Tetragonal LaMnPdSb2 from first principles

This crystal was modelled from LaCoPdSb2 (P4/nmm) by replacing Co by Mn.

How was it computed?
We optimised the atoms and lattice with plane-wave r2SCAN in VASP, keeping the symmetry. We then ran the hybrid HSE06 (VASP) and LDA+SOC (VASP) on the result. For comparison we relaxed it with PBEsol (GPAW).

Computing times, on virtual CPUs of a shared Intel Xeon server
Method | k-points | One run
r2SCAN (VASP) | 7×7×3 | not given
r2SCAN (GPAW) | 7×7×3 | 10 min on 8 CPUs
PBEsol (GPAW) | 7×7×3 | 5.1 min on 8 CPUs
LDA+SOC (VASP) | 7×7×3 | not given
TASK (VASP) | 7×7×3 | not given
HSE06 (VASP) | 8×8×4 | not given
PBEsol+DMFT (w2dynamics) | 8×8×4 | not given
One run is the wall time to compute the 10-atom cell from scratch, at fixed geometry with those k-points, plus any analysis of its bands, orbitals and charges, which differs between methods. HSE06 (VASP) takes its exact exchange from every second k-point along each axis. DMFT's k-points and times are for primitive cells, which can have fewer atoms, and one run covers its bands and all the iterations of its loop.

r2SCAN tends to overstate a metal's moments. The formation energy's elemental references include antiferromagnetic fcc Mn. HSE06 tends to make a metal's bands too wide and its moments too large, so a GGA is often nearer to measurement. The density of states is a broadened average over interpolated bands, and can be 20% or more from the value at the Fermi level itself. Bulk LaMnPdSb2 was computed with parallel spins. At its relaxed geometry under PBEsol, one antiparallel start ends within 15 meV per magnetic atom, so the true order is left open. That test may not hold for r2SCAN, which finds much larger moments.

Where are the atoms?
Tetragonal, P4/nmm (No. 129, origin choice 1), with a = 4.886 Å, c = 9.982 Å
Mn 2c (0, 1/2, 0.391)
Pd 2a (0, 0, 0)
Sb 2b (0, 0, 1/2), 2c (0, 1/2, 0.128)
La 2c (1/2, 0, 0.225)

What does the calculation predict?
Method | Formation energy (eV/atom) | Spin moment per atom (μB) | Volume per atom (Å³) | Density of states at E_F (states/eV per atom)
r2SCAN | −0.748 | 0.80 | 23.83 | 0.35
HSE06 | n/a | 0.81 | n/a | 0.23
PBEsol | −0.608 | 0.53 | 21.68 | 0.66
LDA+SOC | n/a | 0.64 | n/a | 0.72

It has no band gap in r2SCAN. It has none in HSE06 either. Dynamical mean-field theory (PBEsol+DMFT in w2dynamics; U = 6 eV and J = 0.76 eV on Mn d; a static U of 2 eV on Sb p; no 4f states) describes the paramagnet at 600 K. Such results depend on U and J, and some true Mott insulators stay metals. The paramagnet is a bad metal, in which d electrons of Mn scatter too strongly to form quasiparticles, so it has no mass enhancement. It has unscreened d moments of up to 3.3 μB.

What is known of its stability?
At 0 K, the machine-learned potential SevenNet-0 finds it unstable, with imaginary vibration at the zone centre (down to 29i cm⁻¹).